Tetragonal RbNaZnO2 from first principles

This crystal was modelled from RbKCdO2 (I4mm) by replacing Cd by Zn, then replacing K by Na.

How was it computed?
Our DFT code relaxed the cell in HSE06, with our DFT code's soft PAW datasets, plane waves to 420 eV, Gaussian smearing of 0.1 eV. That geometry also served for G0W0@HSE06 (VASP). A copy was also relaxed with r2SCAN (our DFT code).

Computing times, on virtual CPUs of a shared AMD EPYC server
Method | k-points | One run
HSE06 (our DFT code) | 9×9×9 | 48 s on 6 CPUs
HSE06 (VASP) | 4×4×4 | not given
r2SCAN (our DFT code) | 9×9×9 | 48 s on 1 CPU
r2SCAN+D3(BJ) (our DFT code) | 9×9×9 | 27 s on 1 CPU
HISS (our DFT code) | 5×5×5 | 53 s on 1 CPU
G0W0@HSE06 (VASP) | 3×3×3 | not given
evGW0@r2SCAN (VASP) | 3×3×3 | not given
G0W0+BSE (VASP) | 7×7×7 | not given
One run is the wall time to compute the 5-atom cell from scratch, at fixed geometry with those k-points, plus any analysis of its bands, orbitals and charges, which differs between methods. Semilocal runs correct the energies, forces and stresses of HSE06 (VASP) for a coarse k-mesh, and a single run's time leaves them out. The time of a method with +BSE in its name includes its semilocal bands and screening, but not the run whose gap it borrows.

A machine-learned potential finds that this structure, once disturbed, distorts and gains at least 41 meV per atom. The G0W0@HSE06 gap is rough, as its basis and k-mesh aren't fully converged.

Where are the atoms?
The crystal is tetragonal (I4mm). Its primitive cell in extended XYZ format, in Å:
5
Lattice="0 -3.9487 0 -3.9487 0 0 1.9743 -1.9743 -6.4734" pbc="T T T"
O 0 -3.949 -6.06
O 0 -3.949 -2.569
Na -1.974 -1.974 -1.989
Rb -1.974 -1.974 -6.419
Zn 0 -3.949 -4.312

Rb has 5 O at 2.62 to 2.82 Å; Na has 5 O at 2.40 to 2.85 Å.

What does the calculation predict?
Property | Method and value
Band gap (eV) | HSE06 gives 3.10, G0W0@HSE06 gives 4.25, r2SCAN gives 2.14
Formation energy (eV/atom) | HSE06 gives −1.176, r2SCAN gives −1.321
Volume per atom (Å³) | HSE06 gives 20.19, r2SCAN gives 19.74
Harmonic-mean electron mass (m_e) | r2SCAN gives 0.547

In HSE06 the gap is direct; the valence edge is mainly O p. The self-consistent evGW0@r2SCAN in the program VASP gives a band gap of 4.11 eV. BLYP in the program VASP disagrees on the volume per atom, giving 21.68 Å³. Excitons were added by the Bethe-Salpeter equation (G0W0+BSE, in VASP), on r2SCAN bands moved rigidly to the gap of G0W0@HSE06. In tests, such excitons' binding energies lay 10 to 90% above those of published calculations. The ions are held still. In a polar crystal their screening weakens the real binding, at times severalfold if it is well under 1 eV. The equation's k-mesh and limited bands can put its refractive index 5% off, or 10% near the absorption edge. Too narrow a borrowed gap puts the excitons too low by as much, and an index too high. In G0W0+BSE, the lowest direct exciton's binding energy is 1.20 eV and the mean refractive index at 589 nm is 1.75. The binding energy counts from the smallest direct gap, and that exciton is dark or weak.

What is known of its stability?
At 0 K, PBEsol in our DFT code finds it unstable, with imaginary vibration at the zone centre (down to 103i cm⁻¹).